Relaxed structures: MnCo5Al6

In MnCo5Al6, every Al atom was replaced by Zn, Ga or Tl. Each began in the structure of MnCo5Al6, and the atoms and the lattice relaxed within its symmetry.

MnCo5Al6 (Cmmm), spin-polarized, relaxed in r2SCAN (doubtful):
{"group": "Cmmm", "cell": {"a": 4.037, "b": 12.151, "c": 5.776}, "sites": [["Al", "4l", 0, 0.5, 0.2658], ["Al", "8n", 0, 0.1719, 0.2553], ["Co", "2d", 0, 0, 0.5], ["Co", "4i", 0, 0.3392, 0], ["Co", "4j", 0, 0.3337, 0.5], ["Mn", "2a", 0, 0, 0]]}

MnCo5Ga6 (Cmmm), spin-polarized, relaxed in r2SCAN (doubtful):
{"group": "Cmmm", "cell": {"a": 4.063, "b": 12.298, "c": 5.792}, "sites": [["Co", "2d", 0, 0, 0.5], ["Co", "4i", 0, 0.3426, 0], ["Co", "4j", 0, 0.3342, 0.5], ["Ga", "4l", 0, 0.5, 0.2662], ["Ga", "8n", 0, 0.1726, 0.2542], ["Mn", "2a", 0, 0, 0]]}

MnCo5Tl6 (Cmmm), spin-polarized, relaxed in r2SCAN (doubtful):
{"group": "Cmmm", "cell": {"a": 4.435, "b": 14.412, "c": 6.952}, "sites": [["Co", "2d", 0, 0, 0.5], ["Co", "4i", 0, 0.3732, 0], ["Co", "4j", 0, 0.3303, 0.5], ["Mn", "2a", 0, 0, 0], ["Tl", "4l", 0, 0.5, 0.2826], ["Tl", "8n", 0, 0.1706, 0.2488]]}

MnCo5Ga6 (Cmmm), held on the lattice of MnCo5Al6, spin-polarized, relaxed in PBEsol:
{"group": "Cmmm", "cell": {"a": 3.991, "b": 11.999, "c": 5.721}, "sites": [["Co", "2d", 0, 0, 0.5], ["Co", "4i", 0, 0.3334, 0], ["Co", "4j", 0, 0.3318, 0.5], ["Ga", "4l", 0, 0.5, 0.2542], ["Ga", "8n", 0, 0.1674, 0.2507], ["Mn", "2a", 0, 0, 0]]}

MnCo5Ga6 (Cmmm), held on the lattice of MnCo5Al6, spin-polarized, relaxed in r2SCAN (doubtful):
{"group": "Cmmm", "cell": {"a": 4.037, "b": 12.151, "c": 5.775}, "sites": [["Co", "2d", 0, 0, 0.5], ["Co", "4i", 0, 0.3417, 0], ["Co", "4j", 0, 0.3341, 0.5], ["Ga", "4l", 0, 0.5, 0.2654], ["Ga", "8n", 0, 0.1723, 0.2542], ["Mn", "2a", 0, 0, 0]]}
